Relaxed structures: Ba2PrSbO6

Biaxial strain was applied to Ba2PrSbO6 in the (110) plane. Positive strain is tensile. Indices refer to the conventional cell of the ordered crystal (Fm-3m). The atoms and the rest of the lattice relaxed, so that the only stress is the imposed one.

Ba2PrSbO6 (Fm-3m), spin-polarized, unstable to distortion according to a learned potential, relaxed in PBEsol (VASP):
{"group": "Fm-3m", "cell": {"a": 8.55}, "sites": [["Ba", "8c", 0.25, 0.25, 0.25], ["O", "24e", 0, 0, 0.2355], ["Pr", "4b", 0, 0, 0.5], ["Sb", "4a", 0, 0, 0]]}

Ba2PrSbO6 (Fm-3m), +0.8% biaxial strain in the (110) plane, spin-polarized, relaxed in PBEsol (VASP):
{"group": "Immm", "cell": {"a": 6.004, "b": 6.094, "c": 8.619}, "sites": [["Ba", "4j", 0, 0.5, 0.252], ["O", "4i", 0, 0, 0.2351], ["O", "8n", 0.2369, 0.2342, 0], ["Pr", "2c", 0, 0, 0.5], ["Sb", "2a", 0, 0, 0]]}

Ba2PrSbO6 (Fm-3m), +1.6% biaxial strain in the (110) plane, spin-polarized, relaxed in PBEsol (VASP):
{"group": "Immm", "cell": {"a": 5.962, "b": 6.143, "c": 8.687}, "sites": [["Ba", "4j", 0, 0.5, 0.2545], ["O", "4i", 0, 0, 0.2346], ["O", "8n", 0.2384, 0.2328, 0], ["Pr", "2c", 0, 0, 0.5], ["Sb", "2a", 0, 0, 0]]}

Ba2PrSbO6 (Fm-3m), +2.4% biaxial strain in the (110) plane, spin-polarized, relaxed in PBEsol (VASP):
{"group": "Immm", "cell": {"a": 5.923, "b": 6.191, "c": 8.756}, "sites": [["Ba", "4j", 0, 0.5, 0.2572], ["O", "4i", 0, 0, 0.2342], ["O", "8n", 0.2399, 0.2314, 0], ["Pr", "2c", 0, 0, 0.5], ["Sb", "2a", 0, 0, 0]]}

Ba2PrSbO6 (Fm-3m), +2.4% biaxial strain in the (110) plane, other dimensions held, spin-polarized, relaxed in PBEsol (VASP):
{"group": "Immm", "cell": {"a": 6.046, "b": 6.191, "c": 8.756}, "sites": [["Ba", "4j", 0, 0.5, 0.255], ["O", "4i", 0, 0, 0.2344], ["O", "8n", 0.2379, 0.2326, 0], ["Pr", "2c", 0, 0, 0.5], ["Sb", "2a", 0, 0, 0]]}
